Crystal record: SrMn2P2O8 (P-3)

The starting structure is that of BaCo2P2O8 (P-3), with Co replaced by Mn, and Ba replaced by Sr.

VASP relaxed the atoms and the lattice in PBE+U, with PBE PAW potentials (O, P, Mn_pv, Sr_sv), a 520 eV cutoff, Gaussian smearing of 0.05 eV, U = 3.9 eV on Mn d and 5×5×3 k-points along the computed cell's own vectors. r2SCAN was run once at that geometry, with no U, from the same starting spins. The spins are collinear and spin–orbit coupling is left out, so no moment has an orbital part. An atom's moment is the part within a sphere round it, so the atoms' moments needn't add up to the cell's. In a test, such moments on V to Ni lay typically 0.2 to 0.4 μB from measured ordered moments. In a test, a search of spin orders like the one below ended with antiparallel spins for three in four known antiferromagnets, and with parallel ones for seven in eight ferromagnets.

Computing times, on virtual CPUs of a shared Intel Xeon server
Method | k-points | Work | Runs | Total CPU time
PBE+U (VASP) | 5×5×3 | 1 cell of 13 atoms, relaxed | 7 | 69 min
r2SCAN (VASP) | 5×5×3 | 1 cell of 13 atoms, fixed geometry | 1 | 8.2 min
A total includes any relaxation, mostly from another method's geometry, and further runs for band edges, spin states, other properties or references, whose cells and meshes can differ.

The PBE+U formation energy is against the pure elements, each relaxed by the same method but with no U on Mn. It includes the fitted corrections of Wang et al. (2021) that the Materials Project uses: −0.687 eV for each O and −1.668 eV for each Mn. In a test on known compounds, such values lay typically 0.05 eV per atom from measured enthalpies, and over 0.18 in one case of ten. It doesn't show whether the crystal is stable against other compounds.

The crystal is trigonal (P-3). Its 13-atom cell in extended XYZ format, in Å:
13
Lattice="5.3375 0 0 -2.6687 4.6224 0 0 0 8.1552" pbc="T T T"
O 0.62 4.412 1.553
O -1.463 2.954 1.553
O 0.842 1.879 1.553
O 2.048 0.21 6.602
O 4.131 1.669 6.602
O 1.827 2.743 6.602
O 0 3.082 3.618
O 2.669 1.541 4.537
P 0 3.082 2.09
P 2.669 1.541 6.065
Mn 0 3.082 5.614
Mn 2.669 1.541 2.541
Sr 0 0 0

Spin moments in μB, in the same order of atoms:
PBE+U: −0.02 −0.02 −0.02 0.02 0.02 0.02 0.01 −0.01 0.00 0.00 4.61 −4.61 0.00
r2SCAN: −0.03 −0.03 −0.03 0.03 0.03 0.03 0.03 −0.03 0.00 0.00 4.53 −4.53 0.00

Property | Method and value
Net spin moment of the 13-atom cell | PBE+U gives 0.00 μB, r2SCAN gives 0.00 μB
Formation energy | PBE+U gives −2.815 eV/atom
Volume | PBE+U gives 15.48 Å³ per atom

In PBE+U the state given has antiparallel spins that cancel, and a gap at the computed k-points. Its spins started with sizes of 5 μB on Mn. The crystal was first relaxed from a start with parallel spins, and two other patterns of signs were then tried at that geometry. The lower lay 3 meV per atom of Mn below the first state, so it was relaxed in its turn and is the one given. The first had parallel spins, with a net moment of 10.00 μB for this cell. So small a difference leaves the true order open. The relaxation kept the symmetry of the atoms and their starting spins. Any distortions of under 0.02 Å were then averaged out.